Crystal record: Sn2VSe3Te3 (P3m1)

Sn2VSe3Te3 was derived from Hf2VSe3Te3 (P3m1; itself made from HfSe2 by substitution) by replacing Hf by Sn.

Structure relaxed by PBE+D3(BJ) in the program GPAW.

Computing times, on virtual CPUs of a shared server
Method | k-points | One run
PBE+D3(BJ) (GPAW) | 10×10×2 | 2.1 min on 8 CPUs
One run is the wall time to compute the 9-atom cell from scratch, at fixed geometry with those k-points, plus any analysis of its bands, orbitals and charges, which differs between methods.

A machine-learned potential finds that this structure, once disturbed, distorts and gains at least 10 meV per atom. The density of states is a broadened average over interpolated bands, and can be 20% or more from the value at the Fermi level itself. The spins were started parallel, and another order may lie lower.

data_Sn2VSe3Te3
_symmetry_space_group_name_H-M 'P3m1'
_symmetry_Int_Tables_number 156
_cell_length_a 3.829
_cell_length_b 3.829
_cell_length_c 18.112
_cell_angle_alpha 90
_cell_angle_beta 90
_cell_angle_gamma 120
loop_
_atom_site_label
_atom_site_fract_x
_atom_site_fract_y
_atom_site_fract_z
V1 0 0 0.6765
Se1 0.3333 0.6667 0.4392
Se2 0.6667 0.3333 0.8928
Se3 0.3333 0.6667 0.7442
Te1 0.6667 0.3333 0.2426
Te2 0.3333 0.6667 0.0891
Te3 0.6667 0.3333 0.5847
Sn1 0 0 0.9808
Sn2 0 0 0.3501

Method | Formation energy (eV/atom) | Spin moment per atom (μB) | Volume per atom (Å³) | Density of states at E_F (states/eV per atom)
PBE+D3(BJ) | −0.255 | 0.14 | 25.55 | 0.63

It has no band gap in PBE+D3(BJ), and the states at the Fermi level are mainly V d and Te p.